Relaxed structures from a DFT study of Mg on C's site in SiC (F-43m); Mg relaxed off the site, like an interstitial beside a vacancy

They can include metastable forms, forms that only their symmetry keeps from distorting, and reference structures, such as a clean host or a free molecule. Many lattices were held, and may come from another functional.

A supercell with the defect (31 C, 1 Mg and 32 Si atoms, charge +4), relaxed in r2SCAN:
64
Lattice="0 8.7081 0 -8.7081 0 0 0 0 8.7081" pbc="T T T"
C -3.253 1.081 1.081
C -5.455 3.255 1.067
C -1.141 3.307 1.056
C -3.263 5.447 1.075
C -7.629 5.457 1.081
C -5.403 7.569 1.056
C -1.073 7.637 1.11
Mg -6.841 1.868 1.868
Si -4.271 2.169 2.168
Si -6.541 4.439 2.168
Si -2.217 4.401 2.189
Si -4.309 6.493 2.189
Si -0.02 6.515 2.177
Si -2.195 8.691 2.177
Si -0.38 2.39 2.389
Si -6.319 8.33 2.39
C -5.455 1.068 3.255
C -1.141 1.057 3.307
C -7.642 3.255 3.255
C -3.27 3.27 3.269
C -5.44 5.44 3.269
C -1.101 5.445 3.267
C -7.653 7.569 3.307
C -3.266 7.609 3.267
Si -6.541 2.169 4.439
Si -2.217 2.19 4.4
Si -4.349 4.361 4.361
Si -0.041 4.385 4.384
Si -6.52 6.493 4.4
Si -2.178 6.533 4.37
Si -4.325 8.67 4.384
Si -0.006 8.704 4.385
C -3.263 1.075 5.447
C -5.44 3.27 5.44
C -1.101 3.267 5.444
C -7.635 5.447 5.447
C -3.266 5.444 5.443
C -5.443 7.609 5.444
C -7.629 1.081 5.457
C -1.087 7.623 5.452
Si -4.309 2.19 6.493
Si -0.02 2.178 6.515
Si -6.52 4.401 6.493
Si -2.178 4.371 6.532
Si -4.34 6.533 6.532
Si -0.014 6.542 6.541
Si -6.533 8.691 6.515
Si -2.168 8.696 6.541
C -5.403 1.057 7.569
C -1.073 1.111 7.637
C -7.653 3.307 7.569
C -3.266 3.267 7.609
C -5.443 5.445 7.609
C -1.087 5.452 7.622
C -7.6 7.637 7.637
C -3.258 7.623 7.622
Si -6.32 2.39 8.329
Si -2.195 2.178 8.69
Si -4.325 4.385 8.669
Si -0.006 4.386 8.703
Si -6.533 6.515 8.69
Si -2.168 6.542 8.696
Si -4.325 8.704 8.703
Si -0.039 8.672 8.671

A supercell with the defect (107 C, 1 Mg and 108 Si atoms, charge +4), relaxed in r2SCAN:
216
Lattice="0 13.0622 0 -13.0622 0 0 0 0 13.0622" pbc="T T T"
C -7.6 1.077 1.077
C -3.271 1.09 1.09
C -9.808 3.254 1.064
C -5.443 3.267 1.086
C -1.147 3.313 1.059
C -7.619 5.443 1.089
C -11.986 5.462 1.077
C -3.287 5.462 1.078
C -9.796 7.619 1.086
C -5.442 7.62 1.085
C -1.095 7.623 1.086
C -11.972 9.791 1.09
C -7.6 9.775 1.078
C -3.262 9.8 1.091
C -9.749 11.915 1.059
C -5.439 11.967 1.086
C -1.072 11.99 1.115
Mg -11.199 1.863 1.863
Si -8.611 2.167 2.167
Si -4.364 2.178 2.178
Si -6.52 4.361 2.173
Si -2.244 4.418 2.193
Si -10.895 4.452 2.167
Si -8.702 6.542 2.173
Si -4.367 6.544 2.18
Si -0.015 6.554 2.179
Si -10.884 8.698 2.178
Si -6.519 8.695 2.18
Si -2.187 8.705 2.179
Si -8.645 10.819 2.193
Si -0.015 10.844 2.178
Si -4.358 10.875 2.179
Si -6.508 13.047 2.179
Si -2.218 13.047 2.178
Si -0.391 2.398 2.398
Si -10.664 12.671 2.398
C -9.808 1.064 3.254
C -5.443 1.086 3.267
C -1.147 1.058 3.313
C -11.998 3.254 3.254
C -7.618 3.266 3.266
C -3.276 3.271 3.271
C -9.796 5.444 3.266
C -5.448 5.444 3.265
C -1.099 5.452 3.266
C -11.977 7.619 3.267
C -7.619 7.614 3.265
C -3.272 7.62 3.266
C -9.791 9.786 3.271
C -5.442 9.79 3.266
C -1.097 9.788 3.27
C -12.004 11.915 3.313
C -7.611 11.963 3.266
C -3.274 11.965 3.27
Si -6.52 2.173 4.36
Si -2.244 2.193 4.417
Si -8.705 4.357 4.357
Si -4.369 4.365 4.365
Si -0.043 4.397 4.397
Si -10.889 6.542 4.36
Si -6.531 6.531 4.358
Si -2.194 6.545 4.367
Si -8.697 8.693 4.365
Si -4.357 8.706 4.36
Si -0.01 8.7 4.36
Si -10.869 10.819 4.417
Si -6.517 10.868 4.367
Si -2.186 10.876 4.359
Si -8.665 13.02 4.397
Si -4.363 13.052 4.36
Si -0.012 13.051 4.395
Si -10.895 2.167 4.451
C -7.619 1.089 5.444
C -9.796 3.266 5.444
C -5.448 3.264 5.444
C -11.973 5.443 5.444
C -7.624 5.438 5.438
C -3.272 5.445 5.445
C -9.798 7.614 5.444
C -5.445 7.617 5.443
C -1.094 7.62 5.447
C -7.618 9.79 5.445
C -3.268 9.794 5.446
C -5.443 11.968 5.447
C -1.096 11.967 5.449
C -11.986 1.077 5.462
C -3.287 1.077 5.463
C -1.099 3.266 5.452
C -11.985 9.775 5.463
C -9.797 11.963 5.452
Si -8.702 2.173 6.542
Si -4.367 2.18 6.543
Si -10.889 4.361 6.542
Si -6.531 4.358 6.531
Si -2.194 4.367 6.545
Si -8.704 6.531 6.531
Si -4.359 6.536 6.536
Si -0.012 6.54 6.54
Si -10.882 8.695 6.543
Si -6.526 8.703 6.536
Si -2.184 8.709 6.538
Si -8.695 10.868 6.545
Si -4.353 10.879 6.538
Si -0.008 10.877 6.544
Si -6.522 13.051 6.54
Si -2.185 13.054 6.544
Si -0.015 2.179 6.554
Si -10.883 13.047 6.554
C -9.796 1.086 7.619
C -5.442 1.085 7.621
C -1.095 1.086 7.623
C -11.977 3.267 7.619
C -7.619 3.264 7.615
C -3.272 3.266 7.62
C -9.798 5.444 7.615
C -5.445 5.443 7.617
C -1.094 5.447 7.62
C -11.978 7.62 7.621
C -7.62 7.617 7.617
C -3.268 7.621 7.621
C -9.797 9.79 7.62
C -5.441 9.794 7.621
C -1.092 9.797 7.625
C -11.976 11.967 7.623
C -7.616 11.968 7.62
C -3.266 11.97 7.625
Si -10.884 2.178 8.698
Si -6.519 2.18 8.695
Si -2.187 2.179 8.704
Si -8.697 4.365 8.693
Si -4.357 4.361 8.705
Si -0.01 4.361 8.699
Si -10.882 6.544 8.695
Si -6.526 6.536 8.703
Si -2.184 6.538 8.709
Si -8.702 8.706 8.705
Si -4.353 8.709 8.709
Si -0.006 8.71 8.71
Si -10.883 10.875 8.704
Si -6.524 10.879 8.709
Si -2.18 10.882 8.712
Si -8.702 13.052 8.699
Si -4.352 13.057 8.71
Si -0.004 13.058 8.704
C -11.972 1.09 9.792
C -7.6 1.077 9.775
C -3.262 1.091 9.801
C -9.791 3.271 9.786
C -5.442 3.266 9.79
C -1.097 3.27 9.788
C -7.618 5.445 9.79
C -3.268 5.445 9.794
C -11.985 5.462 9.775
C -9.797 7.62 9.79
C -5.441 7.621 9.794
C -1.092 7.625 9.797
C -11.972 9.8 9.801
C -7.617 9.794 9.794
C -3.263 9.799 9.799
C -9.793 11.965 9.788
C -5.437 11.97 9.797
C -1.084 11.978 9.804
Si -8.645 2.193 10.818
Si -0.015 2.179 10.844
Si -10.869 4.418 10.818
Si -10.884 13.047 10.844
Si -4.358 2.179 10.875
Si -6.517 4.367 10.868
Si -2.186 4.36 10.876
Si -8.695 6.545 10.868
Si -4.353 6.538 10.878
Si -0.008 6.544 10.877
Si -10.883 8.705 10.875
Si -6.524 8.709 10.878
Si -2.18 8.712 10.882
Si -8.703 10.876 10.876
Si -4.35 10.882 10.882
Si -0.007 10.879 10.879
Si -6.518 13.054 10.877
Si -2.183 13.055 10.879
C -9.749 1.058 11.915
C -12.004 3.313 11.915
C -5.439 1.086 11.967
C -1.072 1.115 11.99
C -7.611 3.266 11.963
C -3.274 3.27 11.966
C -5.443 5.447 11.968
C -1.096 5.449 11.967
C -9.797 5.452 11.963
C -11.976 7.623 11.967
C -7.616 7.62 11.968
C -3.266 7.625 11.97
C -9.793 9.788 11.966
C -5.437 9.797 11.97
C -1.084 9.804 11.979
C -11.947 11.99 11.99
C -7.614 11.967 11.967
C -3.259 11.978 11.979
Si -10.664 2.398 12.671
Si -6.508 2.179 13.047
Si -2.218 2.179 13.047
Si -8.665 4.397 13.019
Si -10.883 6.554 13.047
Si -10.884 10.844 13.047
Si -0.049 13.014 13.013
Si -4.363 4.361 13.052
Si -0.012 4.395 13.05
Si -6.522 6.54 13.05
Si -2.185 6.544 13.054
Si -8.702 8.7 13.052
Si -4.352 8.71 13.056
Si -0.004 8.704 13.058
Si -6.518 10.877 13.054
Si -2.183 10.879 13.055
Si -8.667 13.051 13.05
Si -4.358 13.058 13.058

A supercell with the defect (31 C, 1 Mg and 32 Si atoms, charge +4), relaxed in HSE06 with r2SCAN's correction to the forces for the k-mesh:
64
Lattice="0 8.6873 0 -8.6873 0 0 0 0 8.6873" pbc="T T T"
C -3.247 1.076 1.076
C -5.446 3.242 1.062
C -1.139 3.296 1.051
C -7.612 5.441 1.076
C -3.257 5.431 1.068
C -5.392 7.549 1.051
C -1.071 7.617 1.106
Mg -6.844 1.843 1.841
Si -4.265 2.162 2.158
Si -6.526 4.423 2.158
Si -2.213 4.39 2.178
Si -4.298 6.475 2.178
Si -0.019 6.498 2.168
Si -2.19 8.669 2.168
Si -0.389 2.393 2.391
Si -6.294 8.299 2.392
C -5.447 1.062 3.241
C -7.626 3.241 3.241
C -1.141 1.051 3.298
C -3.265 3.258 3.258
C -5.43 5.424 3.258
C -1.1 5.427 3.256
C -7.637 7.548 3.298
C -3.261 7.588 3.256
Si -4.338 4.35 4.346
Si -6.526 2.162 4.419
Si -2.214 2.182 4.387
Si -0.04 4.373 4.37
Si -6.506 6.474 4.387
Si -2.172 6.516 4.356
Si -4.315 8.648 4.37
Si -0.006 8.682 4.371
C -7.612 1.076 5.441
C -3.257 1.067 5.431
C -5.43 3.258 5.423
C -1.1 3.256 5.428
C -7.621 5.431 5.431
C -3.26 5.428 5.428
C -5.433 7.588 5.428
C -1.086 7.602 5.437
Si -4.298 2.182 6.471
Si -0.019 2.171 6.495
Si -6.506 4.39 6.471
Si -2.172 4.359 6.512
Si -4.329 6.516 6.512
Si -0.013 6.527 6.524
Si -6.517 8.669 6.495
Si -2.161 8.675 6.524
C -5.391 1.051 7.548
C -7.637 3.297 7.548
C -1.07 1.105 7.618
C -3.26 3.256 7.588
C -5.432 5.428 7.588
C -1.086 5.436 7.602
C -7.583 7.618 7.618
C -3.252 7.602 7.602
Si -6.291 2.397 8.294
Si -4.314 4.374 8.644
Si -2.189 2.171 8.665
Si -0.006 4.374 8.679
Si -6.517 6.499 8.665
Si -2.161 6.527 8.672
Si -4.314 8.682 8.679
Si -0.034 8.655 8.652

A supercell with the defect (31 C, 1 Mg and 32 Si atoms, charge +4), relaxed in PBEsol with r2SCAN's correction to the forces for the k-mesh:
64
Lattice="0 8.7165 0 -8.7165 0 0 0 0 8.7165" pbc="T T T"
C -3.258 1.08 1.08
C -5.464 3.253 1.069
C -1.146 3.312 1.051
C -7.637 5.46 1.08
C -3.267 5.45 1.071
C -5.405 7.572 1.051
C -1.074 7.643 1.11
Mg -6.889 1.827 1.828
Si -4.283 2.169 2.166
Si -6.548 4.434 2.166
Si -2.221 4.405 2.187
Si -4.312 6.496 2.187
Si -0.019 6.52 2.175
Si -2.198 8.698 2.175
Si -0.398 2.412 2.409
Si -6.305 8.318 2.41
C -5.464 1.069 3.253
C -1.147 1.051 3.312
C -7.648 3.253 3.253
C -3.276 3.269 3.27
C -5.448 5.442 3.27
C -1.104 5.446 3.267
C -7.667 7.571 3.313
C -3.271 7.613 3.267
Si -6.548 2.169 4.43
Si -2.221 2.19 4.402
Si -4.352 4.366 4.361
Si -0.04 4.387 4.383
Si -6.528 6.496 4.402
Si -2.179 6.538 4.371
Si -4.33 8.677 4.383
Si -0.006 8.711 4.387
C -5.448 3.269 5.441
C -1.104 3.267 5.446
C -3.271 5.447 5.447
C -5.45 7.613 5.446
C -7.637 1.08 5.459
C -3.267 1.07 5.451
C -7.648 5.45 5.451
C -1.09 7.627 5.456
Si -4.312 2.191 6.492
Si -0.019 2.178 6.516
Si -6.527 4.405 6.492
Si -2.179 4.375 6.534
Si -4.343 6.538 6.534
Si -0.014 6.55 6.547
Si -6.539 8.698 6.516
Si -2.167 8.704 6.547
C -5.406 1.052 7.572
C -1.075 1.109 7.643
C -7.666 3.311 7.572
C -3.271 3.267 7.613
C -5.45 5.446 7.613
C -1.09 5.456 7.628
C -7.608 7.643 7.643
C -3.262 7.627 7.628
Si -6.305 2.413 8.316
Si -2.198 2.178 8.694
Si -4.33 4.388 8.673
Si -0.006 4.391 8.708
Si -6.539 6.52 8.694
Si -2.167 6.55 8.701
Si -4.327 8.712 8.708
Si -0.031 8.687 8.683
